Relaxed structures: ZrHfSiO6

A uniaxial stress strained ZrHfSiO6 along [010]. Positive strain is tensile. Indices refer to the conventional cell of the ordered crystal (P2). The atoms and the rest of the lattice relaxed, so that the only stress is the imposed one.

ZrHfSiO6 (P2), relaxed in PBEsol (VASP):
{"group": "P2", "cell": {"a": 5.7, "b": 6.385, "c": 5.733, "beta": 116.88}, "sites": [["Hf", "1b", 0, 0.0123, 0.5], ["O", "2e", 0.1991, 0.8345, 0.7973], ["O", "2e", 0.2458, 0.185, 0.4402], ["O", "2e", 0.4387, 0.4803, 0.2466], ["Si", "1d", 0.5, 0.3328, 0.5], ["Zr", "1c", 0.5, 0.6552, 0]]}

ZrHfSiO6 (P2), +1.5% uniaxial strain along [010], relaxed in PBEsol (VASP):
{"group": "P2", "cell": {"a": 5.667, "b": 6.481, "c": 5.698, "beta": 117.01}, "sites": [["Hf", "1b", 0, 0.0129, 0.5], ["O", "2e", 0.1997, 0.8348, 0.7969], ["O", "2e", 0.2449, 0.1858, 0.4396], ["O", "2e", 0.4385, 0.4792, 0.2458], ["Si", "1d", 0.5, 0.3326, 0.5], ["Zr", "1c", 0.5, 0.6547, 0]]}

ZrHfSiO6 (P2), +3% uniaxial strain along [010], relaxed in PBEsol (VASP):
{"group": "P2", "cell": {"a": 5.633, "b": 6.577, "c": 5.662, "beta": 117.14}, "sites": [["Hf", "1b", 0, 0.0135, 0.5], ["O", "2e", 0.2003, 0.8349, 0.7967], ["O", "2e", 0.2441, 0.1866, 0.4391], ["O", "2e", 0.4382, 0.4783, 0.2449], ["Si", "1d", 0.5, 0.3325, 0.5], ["Zr", "1c", 0.5, 0.6543, 0]]}

ZrHfSiO6 (P2), +4.5% uniaxial strain along [010], relaxed in PBEsol (VASP):
{"group": "P2", "cell": {"a": 5.599, "b": 6.673, "c": 5.625, "beta": 117.27}, "sites": [["Hf", "1b", 0, 0.0139, 0.5], ["O", "2e", 0.2009, 0.8351, 0.7964], ["O", "2e", 0.2433, 0.1873, 0.4386], ["O", "2e", 0.4379, 0.4775, 0.2441], ["Si", "1d", 0.5, 0.3324, 0.5], ["Zr", "1c", 0.5, 0.6539, 0]]}

ZrHfSiO6 (P2), +4.5% uniaxial strain along [010], other dimensions held, relaxed in PBEsol (VASP):
{"group": "P2", "cell": {"a": 5.7, "b": 6.673, "c": 5.733, "beta": 116.88}, "sites": [["Hf", "1b", 0, 0.0142, 0.5], ["O", "2e", 0.207, 0.835, 0.7899], ["O", "2e", 0.2463, 0.1871, 0.4437], ["O", "2e", 0.4437, 0.4777, 0.2476], ["Si", "1d", 0.5, 0.3325, 0.5], ["Zr", "1c", 0.5, 0.6536, 0]]}
